Relaxed structures: YPtGa3

One point defect at a time was put into YPtGa3: Pt-on-Ga antisite (5-fold site); Ga vacancy (4-fold site); Pt vacancy. The perfect cell has 25 atoms. Its lattice was held, and the atoms relaxed.

A neutral Pt-on-Ga antisite (5-fold site) in YPtGa3 (I-4m2), 25-atom cell, relaxed in r2SCAN:
25
Lattice="-2.0461 6.1383 5.4067 -6.1383 -2.0461 -5.4067 2.0461 -6.1383 5.4067" pbc="T T T"
Pt -4.092 -2.046 -2.672
Ga -6.374 0.048 -2.72
Ga -6.099 -1.957 -1.173
Y -4.162 -4.162 -0.03
Y -4.022 0.07 -0.03
Ga -6.111 -2.079 1.233
Ga -2.074 -2.013 1.233
Ga -2.116 -6.165 1.273
Ga -6.068 2.072 1.273
Pt -2.173 -4.085 2.645
Ga 0.007 -1.888 2.643
Pt -6.011 -0.007 2.645
Ga -3.856 1.998 2.687
Ga -4.092 -2.046 2.757
Pt -2.046 -0.035 2.841
Ga 0 -4.092 3.923
Ga -4.131 4.003 4.233
Ga -4.087 -4.089 4.271
Ga -4.098 -0.003 4.271
Y 1.965 -6.103 5.399
Y -1.965 -2.082 5.399
Y -2.046 2.046 5.563
Pt 0 -4.092 6.326
Ga -2.053 -0.158 8.049
Pt 0 -2.011 8.248

A neutral Pt-on-Ga antisite (5-fold site) in YPtGa3 (I-4m2), 25-atom cell, relaxed in PBEsol:
25
Lattice="-2.0237 6.0711 5.4196 -6.0711 -2.0237 -5.4196 2.0237 -6.0711 5.4196" pbc="T T T"
Pt -4.047 -2.024 -2.682
Ga -6.278 0.041 -2.733
Ga -6.037 -1.94 -1.171
Y -4.112 -4.111 -0.023
Y -0.075 0.032 -0.001
Y -3.982 0.064 -0.023
Ga -6.037 -2.053 1.219
Ga -2.058 -1.994 1.219
Ga -2.079 -6.093 1.26
Ga -6.015 2.046 1.26
Pt -2.142 -4.038 2.661
Ga -0.003 -1.884 2.655
Pt -5.953 -0.009 2.661
Ga -3.84 1.983 2.686
Ga -4.047 -2.024 2.769
Pt -2.031 -0.034 2.83
Ga 0 -4.047 3.964
Ga -4.081 3.964 4.249
Ga -4.043 -4.05 4.291
Ga -4.052 0.003 4.291
Y -1.949 -2.055 5.419
Y -2.024 2.024 5.558
Pt 0 -4.047 6.354
Ga -2.02 -0.139 8.074
Pt 0.007 -1.99 8.25

A neutral Ga vacancy (4-fold site) in YPtGa3 (I-4m2), 25-atom cell, relaxed in r2SCAN:
{"group": "I-4", "cell": {"a": 9.15, "c": 10.813}, "sites": [["Ga", "4e", 0, 0, 0.3832], ["Ga", "8g", 0.0727, 0.3478, 0.8592], ["Ga", "8g", 0.0938, 0.3083, 0.0976], ["Ga", "8g", 0.1087, 0.798, 0.2432], ["Pt", "2c", 0, 0.5, 0.25], ["Pt", "8g", 0.1157, 0.8089, 0.755], ["Y", "2a", 0, 0, 0], ["Y", "8g", 0.1061, 0.2906, 0.4956]]}

A neutral Ga vacancy (4-fold site) in YPtGa3 (I-4m2), 25-atom cell, relaxed in PBEsol:
{"group": "I-4", "cell": {"a": 9.05, "c": 10.839}, "sites": [["Ga", "4e", 0, 0, 0.3849], ["Ga", "8g", 0.0709, 0.3531, 0.8586], ["Ga", "8g", 0.0942, 0.3093, 0.0954], ["Ga", "8g", 0.1094, 0.7995, 0.242], ["Pt", "2c", 0, 0.5, 0.25], ["Pt", "8g", 0.116, 0.8106, 0.7557], ["Y", "2a", 0, 0, 0], ["Y", "8g", 0.1078, 0.2894, 0.4946]]}
